Relaxed structures: MgTiCo6C2

A uniaxial stress strained MgTiCo6C2 along [100]. Positive strain is tensile. The atoms and the rest of the lattice relaxed, so that the only stress is the imposed one.

MgTiCo6C2 (P4/mmm), -2% uniaxial strain along [100], relaxed in PBEsol:
{"group": "Pmmm", "cell": {"a": 3.636, "b": 3.726, "c": 7.497}, "sites": [["C", "2t", 0.5, 0.5, 0.2547], ["Co", "1f", 0.5, 0.5, 0], ["Co", "1h", 0.5, 0.5, 0.5], ["Co", "2r", 0, 0.5, 0.2349], ["Co", "2s", 0.5, 0, 0.2344], ["Mg", "1c", 0, 0, 0.5], ["Ti", "1a", 0, 0, 0]]}

MgTiCo6C2 (P4/mmm), -1% uniaxial strain along [100], relaxed in PBEsol:
{"group": "Pmmm", "cell": {"a": 3.673, "b": 3.718, "c": 7.476}, "sites": [["C", "2t", 0.5, 0.5, 0.2543], ["Co", "1f", 0.5, 0.5, 0], ["Co", "1h", 0.5, 0.5, 0.5], ["Co", "2r", 0, 0.5, 0.235], ["Co", "2s", 0.5, 0, 0.2347], ["Mg", "1c", 0, 0, 0.5], ["Ti", "1a", 0, 0, 0]]}

MgTiCo6C2 (P4/mmm), +1% uniaxial strain along [100], relaxed in PBEsol:
{"group": "Pmmm", "cell": {"a": 3.702, "b": 3.747, "c": 7.437}, "sites": [["C", "2t", 0.5, 0.5, 0.2537], ["Co", "1f", 0.5, 0.5, 0], ["Co", "1h", 0.5, 0.5, 0.5], ["Co", "2r", 0, 0.5, 0.2353], ["Co", "2s", 0.5, 0, 0.2349], ["Mg", "1c", 0, 0, 0.5], ["Ti", "1a", 0, 0, 0]]}

MgTiCo6C2 (P4/mmm), +2% uniaxial strain along [100], relaxed in PBEsol:
{"group": "Pmmm", "cell": {"a": 3.695, "b": 3.784, "c": 7.42}, "sites": [["C", "2t", 0.5, 0.5, 0.2534], ["Co", "1f", 0.5, 0.5, 0], ["Co", "1h", 0.5, 0.5, 0.5], ["Co", "2r", 0, 0.5, 0.2356], ["Co", "2s", 0.5, 0, 0.2348], ["Mg", "1c", 0, 0, 0.5], ["Ti", "1a", 0, 0, 0]]}

MgTiCo6C2 (P4/mmm), +2% uniaxial strain along [100], other dimensions held, relaxed in PBEsol:
{"group": "Pmmm", "cell": {"a": 3.71, "b": 3.784, "c": 7.456}, "sites": [["C", "2t", 0.5, 0.5, 0.2535], ["Co", "1f", 0.5, 0.5, 0], ["Co", "1h", 0.5, 0.5, 0.5], ["Co", "2r", 0, 0.5, 0.2351], ["Co", "2s", 0.5, 0, 0.2344], ["Mg", "1c", 0, 0, 0.5], ["Ti", "1a", 0, 0, 0]]}
